Relaxed structures: Pt2CuIn

The crystal structure of Pt2CuIn was changed from I4/mmm to Pmmm or Fm-3m. The composition was held, and the atoms and the lattice relaxed within each structure's symmetry.

Pt2CuIn (I4/mmm), relaxed in AM05 (Quantum ESPRESSO):
{"group": "I4/mmm", "cell": {"a": 4.021, "c": 7.437}, "sites": [["Cu", "2a", 0, 0, 0], ["In", "2b", 0, 0, 0.5], ["Pt", "4d", 0, 0.5, 0.25]]}

Pt2CuIn (I4/mmm), relaxed in LAK (VASP):
{"group": "I4/mmm", "cell": {"a": 4.148, "c": 7.545}, "sites": [["Cu", "2a", 0, 0, 0], ["In", "2b", 0, 0, 0.5], ["Pt", "4d", 0, 0.5, 0.25]]}

Pt2CuIn (I4/mmm), relaxed in SCAN+rVV10 (VASP):
{"group": "I4/mmm", "cell": {"a": 3.994, "c": 7.487}, "sites": [["Cu", "2a", 0, 0, 0], ["In", "2b", 0, 0, 0.5], ["Pt", "4d", 0, 0.5, 0.25]]}

Pt2CuIn (Pmmm), relaxed in PBEsol (our DFT code):
{"group": "Pmmm", "cell": {"a": 2.917, "b": 3.632, "c": 5.729}, "sites": [["Cu", "1f", 0.5, 0.5, 0], ["In", "1h", 0.5, 0.5, 0.5], ["Pt", "2q", 0, 0, 0.2355]]}

Pt2CuIn (Pmmm), relaxed in AM05 (Quantum ESPRESSO):
{"group": "Pmmm", "cell": {"a": 2.911, "b": 3.618, "c": 5.715}, "sites": [["Cu", "1f", 0.5, 0.5, 0], ["In", "1h", 0.5, 0.5, 0.5], ["Pt", "2q", 0, 0, 0.236]]}

Pt2CuIn (Pmmm), relaxed in LAK (VASP):
{"group": "Pmmm", "cell": {"a": 3.003, "b": 3.69, "c": 5.862}, "sites": [["Cu", "1f", 0.5, 0.5, 0], ["In", "1h", 0.5, 0.5, 0.5], ["Pt", "2q", 0, 0, 0.2361]]}

Pt2CuIn (Pmmm), relaxed in SCAN+rVV10 (VASP):
{"group": "Pmmm", "cell": {"a": 2.891, "b": 3.653, "c": 5.665}, "sites": [["Cu", "1f", 0.5, 0.5, 0], ["In", "1h", 0.5, 0.5, 0.5], ["Pt", "2q", 0, 0, 0.235]]}

Pt2CuIn (Fm-3m), unstable to distortion according to a learned potential, relaxed in PBEsol (our DFT code):
{"group": "Fm-3m", "cell": {"a": 6.251}, "sites": [["Cu", "4a", 0, 0, 0], ["In", "4b", 0, 0, 0.5], ["Pt", "8c", 0.25, 0.25, 0.25]]}

Pt2CuIn (Fm-3m), unstable to distortion according to a learned potential, relaxed in SCAN+rVV10 (VASP):
{"group": "Fm-3m", "cell": {"a": 6.228}, "sites": [["Cu", "4a", 0, 0, 0], ["In", "4b", 0, 0, 0.5], ["Pt", "8c", 0.25, 0.25, 0.25]]}
